Relaxed structures: Mo2SSe2Te

Shear strain was applied to Mo2SSe2Te between [11-20] and [0001]. The strain is the decrease of the right angle between them, in hundredths of a radian. Only the atoms relaxed in the strained cells.

Mo2SSe2Te (P3m1), +2.25% shear strain between [11-20] and [0001], relaxed in PBE+D3(BJ) (VASP):
6
Lattice="1.6482 0.0185 2.8548 1.6482 0.0185 -2.8548 0.1442 12.8176 0" pbc="T T T"
Mo 0.053 3.064 0.007
Te 0.109 7.868 -0.007
Se 3.371 11.471 -0.007
Mo 1.739 9.799 0.945
S 1.716 1.579 0.959
Se 1.686 4.764 0.958

Mo2SSe2Te (P3m1), +4.5% shear strain between [11-20] and [0001], relaxed in PBE+D3(BJ) (VASP):
6
Lattice="1.6482 0.0371 2.8548 1.6482 0.0371 -2.8548 0.2884 12.8176 0" pbc="T T T"
Mo 0.114 3.067 0.031
Te 0.211 7.866 -0.03
Se 3.438 11.504 -0.032
Mo 1.823 9.814 0.92
S 1.791 1.602 0.984
Se 1.729 4.785 0.982

Mo2SSe2Te (P3m1), +6.75% shear strain between [11-20] and [0001], relaxed in PBE+D3(BJ) (VASP):
6
Lattice="1.6482 0.0556 2.8548 1.6482 0.0556 -2.8548 0.4326 12.8176 0" pbc="T T T"
Te 0.302 7.862 -0.062
Se 3.491 11.534 -0.067
Mo 0.187 3.073 0.064
Mo 1.893 9.827 0.887
S 1.88 1.628 1.019
Se 1.785 4.808 1.014
